Relaxed structures: WMoN2

One point defect at a time was put into WMoN2: N vacancy; Mo vacancy; Mo-on-W antisite. The perfect cell has 32 atoms. Its lattice was held, and the atoms relaxed.

A neutral Mo vacancy in WMoN2 (P63/mmc), 32-atom cell, relaxed in PBEsol (Quantum ESPRESSO):
{"group": "P-6m2", "cell": {"a": 5.659, "c": 11.413}, "sites": [["Mo", "1f", "2/3", "1/3", 0.5], ["Mo", "3j", 0.1655, 0.3311, 0], ["Mo", "3k", 0.1671, 0.3341, 0.5], ["N", "2g", 0, 0, 0.3766], ["N", "2h", "1/3", "2/3", 0.1169], ["N", "6n", 0.3326, 0.1663, 0.124], ["N", "6n", 0.5002, 0.0003, 0.3793], ["W", "2i", "2/3", "1/3", 0.2365], ["W", "6n", 0.1678, 0.3356, 0.2484]]}
